Relaxed structures: PdNiSn2

In PdNiSn2, a fraction x of the Pd atoms was replaced by Pt. Every composition used one cell of 16 atoms with 4 of these sites, and the atoms and the lattice relaxed.

PdNiSn2 (P4mm), relaxed in r2SCAN (VASP):
{"group": "P4mm", "cell": {"a": 3.651, "c": 5.386}, "sites": [["Ni", "1b", 0.5, 0.5, 0.6685], ["Pd", "1a", 0, 0, 0.3388], ["Sn", "1a", 0, 0, 0.8218], ["Sn", "1b", 0.5, 0.5, 0.1709]]}

PdNiSn2 (P4mm), relaxed in PBEsol (VASP):
{"group": "P4mm", "cell": {"a": 3.607, "c": 5.383}, "sites": [["Ni", "1b", 0.5, 0.5, 0.6643], ["Pd", "1a", 0, 0, 0.3426], ["Sn", "1a", 0, 0, 0.8229], ["Sn", "1b", 0.5, 0.5, 0.1702]]}

PdNiSn2 (P4mm), relaxed in vdW-DF2 (VASP):
{"group": "P4mm", "cell": {"a": 3.905, "c": 5.583}, "sites": [["Ni", "1b", 0.5, 0.5, 0.6901], ["Pd", "1a", 0, 0, 0.3172], ["Sn", "1a", 0, 0, 0.8055], ["Sn", "1b", 0.5, 0.5, 0.1872]]}

Pd3PtNi4Sn8 (I4mm), unstable to distortion according to a learned potential, relaxed in PBEsol (VASP):
{"group": "I4mm", "cell": {"a": 7.232, "c": 10.749}, "sites": [["Ni", "8c", 0.25, 0.25, 0.1674], ["Pd", "2a", 0, 0, 0.8294], ["Pd", "4b", 0, 0.5, 0.3284], ["Pt", "2a", 0, 0, 0.3308], ["Sn", "2a", 0, 0, 0.0888], ["Sn", "2a", 0, 0, 0.5901], ["Sn", "4b", 0, 0.5, 0.0877], ["Sn", "8c", 0.2499, 0.2499, 0.9148]]}

Pd3PtNi4Sn8 (I4mm), unstable to distortion according to a learned potential, relaxed in vdW-DF2 (VASP):
{"group": "I4mm", "cell": {"a": 7.845, "c": 11.155}, "sites": [["Ni", "8c", 0.2476, 0.2476, 0.6528], ["Pd", "2a", 0, 0, 0.8445], ["Pd", "4b", 0, 0.5, 0.3416], ["Pt", "2a", 0, 0, 0.3457], ["Sn", "2a", 0, 0, 0.1004], ["Sn", "2a", 0, 0, 0.6006], ["Sn", "4b", 0, 0.5, 0.0968], ["Sn", "8c", 0.2491, 0.2491, 0.4052]]}

PdPtNi2Sn4 (P4mm), relaxed in r2SCAN (VASP):
{"group": "P4mm", "cell": {"a": 5.192, "c": 5.361}, "sites": [["Ni", "2c", 0, 0.5, 0.3286], ["Pd", "1b", 0.5, 0.5, 0.6599], ["Pt", "1a", 0, 0, 0.6693], ["Sn", "1a", 0, 0, 0.1838], ["Sn", "1b", 0.5, 0.5, 0.1744], ["Sn", "2c", 0, 0.5, 0.8277]]}

PdPtNi2Sn4 (P4mm), relaxed in PBEsol (VASP):
{"group": "P4mm", "cell": {"a": 5.127, "c": 5.365}, "sites": [["Ni", "2c", 0, 0.5, 0.3336], ["Pd", "1b", 0.5, 0.5, 0.6567], ["Pt", "1a", 0, 0, 0.663], ["Sn", "1a", 0, 0, 0.1805], ["Sn", "1b", 0.5, 0.5, 0.1741], ["Sn", "2c", 0, 0.5, 0.8292]]}

PdPtNi2Sn4 (P4mm), relaxed in vdW-DF2 (VASP):
{"group": "P4mm", "cell": {"a": 5.56, "c": 5.574}, "sites": [["Ni", "2c", 0, 0.5, 0.3008], ["Pd", "1b", 0.5, 0.5, 0.6831], ["Pt", "1a", 0, 0, 0.6984], ["Sn", "1a", 0, 0, 0.2077], ["Sn", "1b", 0.5, 0.5, 0.1926], ["Sn", "2c", 0, 0.5, 0.8082]]}

PdPt3Ni4Sn8 (I4mm), unstable to distortion according to a learned potential, relaxed in PBEsol (VASP):
{"group": "I4mm", "cell": {"a": 7.279, "c": 10.697}, "sites": [["Ni", "8c", 0.2499, 0.2499, 0.6659], ["Pd", "2a", 0, 0, 0.8298], ["Pt", "2a", 0, 0, 0.3307], ["Pt", "4b", 0, 0.5, 0.3319], ["Sn", "2a", 0, 0, 0.0875], ["Sn", "2a", 0, 0, 0.5891], ["Sn", "4b", 0, 0.5, 0.0898], ["Sn", "8c", 0.2497, 0.2497, 0.4139]]}

PdPt3Ni4Sn8 (I4mm), unstable to distortion according to a learned potential, relaxed in vdW-DF2 (VASP):
{"group": "I4mm", "cell": {"a": 7.886, "c": 11.155}, "sites": [["Ni", "8c", 0.2476, 0.2476, 0.6478], ["Pd", "2a", 0, 0, 0.845], ["Pt", "2a", 0, 0, 0.3456], ["Pt", "4b", 0, 0.5, 0.3499], ["Sn", "2a", 0, 0, 0.0996], ["Sn", "2a", 0, 0, 0.6], ["Sn", "4b", 0, 0.5, 0.104], ["Sn", "8c", 0.2488, 0.2488, 0.4027]]}

PtNiSn2 (P4mm), relaxed in r2SCAN (VASP):
{"group": "P4mm", "cell": {"a": 3.695, "c": 5.338}, "sites": [["Ni", "1b", 0.5, 0.5, 0.6753], ["Pt", "1a", 0, 0, 0.3304], ["Sn", "1a", 0, 0, 0.8183], ["Sn", "1b", 0.5, 0.5, 0.1759]]}

PtNiSn2 (P4mm), relaxed in PBEsol (VASP):
{"group": "P4mm", "cell": {"a": 3.651, "c": 5.339}, "sites": [["Ni", "1b", 0.5, 0.5, 0.6701], ["Pt", "1a", 0, 0, 0.3356], ["Sn", "1a", 0, 0, 0.8209], ["Sn", "1b", 0.5, 0.5, 0.1735]]}

PtNiSn2 (P4mm), relaxed in vdW-DF2 (VASP):
{"group": "P4mm", "cell": {"a": 3.952, "c": 5.58}, "sites": [["Ni", "1b", 0.5, 0.5, 0.7088], ["Pt", "1a", 0, 0, 0.301], ["Sn", "1a", 0, 0, 0.7935], ["Sn", "1b", 0.5, 0.5, 0.1967]]}
